Relaxed structures: HfRhAs

Films of HfRhAs with (110) faces were cut to different thicknesses. Each has the bulk's composition, and bare surfaces. Indices refer to the conventional cell of the ordered crystal (F-43m). The in-plane lattice was held at the bulk's, and all atoms relaxed.

HfRhAs (F-43m), relaxed in GAM (VASP):
{"group": "F-43m", "cell": {"a": 6.074}, "sites": [["As", "4b", 0, 0, 0.5], ["Hf", "4a", 0, 0, 0], ["Rh", "4c", 0.25, 0.25, 0.25]]}

HfRhAs (F-43m), relaxed in r2SCAN+SOC (our DFT code):
{"group": "F-43m", "cell": {"a": 6.043}, "sites": [["As", "4b", 0, 0, 0.5], ["Hf", "4a", 0, 0, 0], ["Rh", "4c", 0.25, 0.25, 0.25]]}

The (110) surface of HfRhAs (F-43m), 6.4 Å film, relaxed in r2SCAN (our DFT code):
9
Lattice="6.0447 0 0 0 4.2742 0 0 0 17.2465" pbc="T T F"
As 0.081 2.137 6.421
Hf 2.977 2.137 6.521
Rh 4.468 0 6.599
As 2.997 0 8.623
Hf 6.028 0 8.623
Rh 1.612 2.137 8.623
Rh 4.468 0 10.648
Hf 2.977 2.137 10.726
As 0.081 2.137 10.825

The (110) surface of HfRhAs (F-43m), 6.4 Å film, relaxed in PBEsol (our DFT code):
9
Lattice="6.0127 0 0 0 4.2516 0 0 0 17.2465" pbc="T T F"
As 0.05 2.126 6.451
Hf 2.959 2.126 6.513
Rh 4.461 0 6.598
As 2.999 0 8.623
Hf 6.005 0 8.623
Rh 1.609 2.126 8.623
Rh 4.461 0 10.649
Hf 2.959 2.126 10.733
As 0.05 2.126 10.795

The (110) surface of HfRhAs (F-43m), 6.4 Å film, relaxed in GAM (VASP):
9
Lattice="6.0742 0 0 0 4.2951 0 0 0 17.2465" pbc="T T F"
As 0.09 2.148 6.418
Rh 4.486 0 6.548
Hf 2.996 2.148 6.524
As 3.017 0 8.623
Hf 6.043 0 8.623
Rh 1.611 2.148 8.623
Rh 4.486 0 10.698
Hf 2.996 2.148 10.723
As 0.09 2.148 10.829

The (110) surface of HfRhAs (F-43m), 6.4 Å film, relaxed in r2SCAN+SOC (our DFT code):
9
Lattice="6.0432 0 0 0 4.2732 0 0 0 17.2465" pbc="T T F"
As 0.081 2.137 6.421
Hf 2.977 2.137 6.521
Rh 4.468 0 6.597
As 2.997 0 8.623
Hf 6.026 0 8.623
Rh 1.609 2.137 8.623
Rh 4.468 0 10.649
Hf 2.977 2.137 10.725
As 0.081 2.137 10.825

The (110) surface of HfRhAs (F-43m), 8.5 Å film, relaxed in r2SCAN (our DFT code):
12
Lattice="6.0447 0 0 0 4.2742 0 0 0 19.3697" pbc="T T F"
As 0.098 2.137 6.419
Rh 4.44 0 6.558
Hf 2.945 2.137 6.555
Hf 0.009 0 8.523
As 3.023 0 8.618
Rh 1.576 2.137 8.681
Rh 4.598 0 10.689
As 0 2.137 10.752
Hf 3.031 2.137 10.847
Hf 5.967 0 12.815
Rh 1.418 2.137 12.812
As 3.12 0 12.951

The (110) surface of HfRhAs (F-43m), 8.5 Å film, relaxed in PBEsol (our DFT code):
12
Lattice="6.0127 0 0 0 4.2516 0 0 0 19.3697" pbc="T T F"
As 0.075 2.126 6.435
Rh 4.437 0 6.574
Hf 2.935 2.126 6.551
Hf 0.005 0 8.543
As 3.009 0 8.623
Rh 1.564 2.126 8.667
Rh 4.571 0 10.703
As 0.003 2.126 10.747
Hf 3.012 2.126 10.827
Hf 5.942 0 12.818
Rh 1.43 2.126 12.795
As 3.081 0 12.935

The (110) surface of HfRhAs (F-43m), 8.5 Å film, relaxed in GAM (VASP):
12
Lattice="6.0742 0 0 0 4.2951 0 0 0 19.3697" pbc="T T F"
As 0.126 2.148 6.408
Rh 4.449 0 6.488
Hf 2.947 2.148 6.566
Hf 0.007 0 8.484
As 3.04 0 8.596
Rh 1.58 2.148 8.694
Rh 4.617 0 10.675
As 0.002 2.148 10.773
Hf 3.045 2.148 10.886
Hf 5.984 0 12.804
Rh 1.412 2.148 12.882
As 3.164 0 12.962

The (110) surface of HfRhAs (F-43m), 8.5 Å film, relaxed in r2SCAN+SOC (our DFT code):
12
Lattice="6.0432 0 0 0 4.2732 0 0 0 19.3697" pbc="T T F"
As 0.099 2.137 6.421
Rh 4.439 0 6.558
Hf 2.945 2.137 6.561
Hf 0.01 0 8.522
As 3.02 0 8.617
Rh 1.574 2.137 8.684
Rh 4.595 0 10.686
Hf 3.032 2.137 10.847
As 6.041 2.137 10.752
Hf 5.967 0 12.809
Rh 1.417 2.137 12.812
As 3.121 0 12.948

The (110) surface of HfRhAs (F-43m), 10.6 Å film, relaxed in r2SCAN (our DFT code):
15
Lattice="6.0447 0 0 0 4.2742 0 0 0 21.493" pbc="T T F"
As 0.081 2.137 6.408
Hf 2.948 2.137 6.534
Rh 4.446 0 6.562
Hf 6.03 0 8.546
As 3.014 0 8.611
Rh 1.569 2.137 8.644
Rh 4.553 0 10.746
As 0.02 2.137 10.746
Hf 3.073 2.137 10.746
Rh 1.569 2.137 12.849
As 3.014 0 12.882
Hf 6.03 0 12.947
Rh 4.446 0 14.931
Hf 2.948 2.137 14.959
As 0.081 2.137 15.085

The (110) surface of HfRhAs (F-43m), 10.6 Å film, relaxed in PBEsol (our DFT code):
15
Lattice="6.0127 0 0 0 4.2516 0 0 0 21.493" pbc="T T F"
As 0.063 2.126 6.434
Hf 2.935 2.126 6.535
Rh 4.438 0 6.582
As 3 0 8.622
Hf 6 0 8.567
Rh 1.56 2.126 8.643
Rh 4.528 0 10.746
As 0.022 2.126 10.746
Hf 3.052 2.126 10.746
As 3 0 12.871
Hf 6 0 12.926
Rh 1.56 2.126 12.85
Rh 4.438 0 14.911
Hf 2.935 2.126 14.958
As 0.063 2.126 15.059

The (110) surface of HfRhAs (F-43m), 10.6 Å film, relaxed in GAM (VASP):
15
Lattice="6.0742 0 0 0 4.2951 0 0 0 21.493" pbc="T T F"
As 0.098 2.148 6.389
Rh 4.462 0 6.492
Hf 2.963 2.148 6.534
Hf 6.053 0 8.517
As 3.033 0 8.591
Rh 1.573 2.148 8.637
Rh 4.575 0 10.746
As 0.01 2.148 10.746
Hf 3.092 2.148 10.746
As 3.033 0 12.902
Rh 1.573 2.148 12.856
Hf 6.053 0 12.976
Rh 4.462 0 15.001
Hf 2.963 2.148 14.959
As 0.098 2.148 15.104

The (110) surface of HfRhAs (F-43m), 10.6 Å film, relaxed in r2SCAN+SOC (our DFT code):
15
Lattice="6.0432 0 0 0 4.2732 0 0 0 21.493" pbc="T T F"
As 0.083 2.137 6.409
Hf 2.947 2.137 6.535
Rh 4.446 0 6.561
Hf 6.029 0 8.547
As 3.013 0 8.611
Rh 1.567 2.137 8.645
Rh 4.552 0 10.746
As 0.019 2.137 10.746
Hf 3.072 2.137 10.746
Rh 1.567 2.137 12.848
As 3.013 0 12.882
Hf 6.029 0 12.946
Rh 4.446 0 14.932
Hf 2.947 2.137 14.958
As 0.083 2.137 15.084

The (110) surface of HfRhAs (F-43m), 12.7 Å film, relaxed in r2SCAN (our DFT code):
18
Lattice="6.0447 0 0 0 4.2742 0 0 0 23.6162" pbc="T T F"
As 0.079 2.137 6.409
Hf 2.947 2.137 6.539
Rh 4.441 0 6.557
Hf 6.032 0 8.535
As 3.008 0 8.607
Rh 1.565 2.137 8.65
Rh 4.551 0 10.718
As 0.015 2.137 10.742
Hf 3.052 2.137 10.762
Hf 0.03 0 12.855
As 3.037 0 12.874
Rh 1.528 2.137 12.898
Rh 4.587 0 14.966
As 6.03 2.137 15.009
Hf 3.01 2.137 15.082
Hf 5.969 0 17.078
Rh 1.419 2.137 17.059
As 3.101 0 17.208

The (110) surface of HfRhAs (F-43m), 12.7 Å film, relaxed in PBEsol (our DFT code):
18
Lattice="6.0127 0 0 0 4.2516 0 0 0 23.6162" pbc="T T F"
As 0.059 2.126 6.435
Hf 2.933 2.126 6.541
Rh 4.432 0 6.58
As 2.996 0 8.621
Hf 5.999 0 8.559
Rh 1.555 2.126 8.65
Rh 4.527 0 10.73
As 0.018 2.126 10.745
Hf 3.035 2.126 10.76
Hf 0.028 0 12.856
As 3.024 0 12.871
Rh 1.521 2.126 12.886
Rh 4.561 0 14.966
As 6.002 2.126 14.995
Hf 2.993 2.126 15.057
Rh 1.426 2.126 17.036
Hf 5.939 0 17.075
As 3.066 0 17.181

The (110) surface of HfRhAs (F-43m), 12.7 Å film, relaxed in GAM (VASP):
18
Lattice="6.0742 0 0 0 4.2951 0 0 0 23.6162" pbc="T T F"
As 0.102 2.148 6.374
Rh 4.456 0 6.477
Hf 2.956 2.148 6.525
Hf 6.055 0 8.493
As 3.028 0 8.576
Rh 1.568 2.148 8.633
Rh 4.573 0 10.704
As 0.014 2.148 10.738
Hf 3.064 2.148 10.76
Hf 0.027 0 12.857
As 3.051 0 12.878
Rh 1.536 2.148 12.912
Rh 4.605 0 14.983
As 6.065 2.148 15.041
Hf 3.018 2.148 15.124
Hf 5.993 0 17.091
Rh 1.418 2.148 17.139
As 3.139 0 17.242

The (110) surface of HfRhAs (F-43m), 12.7 Å film, relaxed in r2SCAN+SOC (our DFT code):
18
Lattice="6.0432 0 0 0 4.2732 0 0 0 23.6162" pbc="T T F"
As 0.081 2.137 6.409
Hf 2.946 2.137 6.54
Rh 4.441 0 6.557
Hf 6.031 0 8.536
As 3.007 0 8.607
Rh 1.563 2.137 8.652
Rh 4.549 0 10.718
As 0.014 2.137 10.743
Hf 3.051 2.137 10.762
Hf 0.029 0 12.854
As 3.036 0 12.874
Rh 1.528 2.137 12.898
Rh 4.585 0 14.964
As 6.029 2.137 15.009
Hf 3.009 2.137 15.081
Hf 5.968 0 17.076
Rh 1.419 2.137 17.06
As 3.103 0 17.207
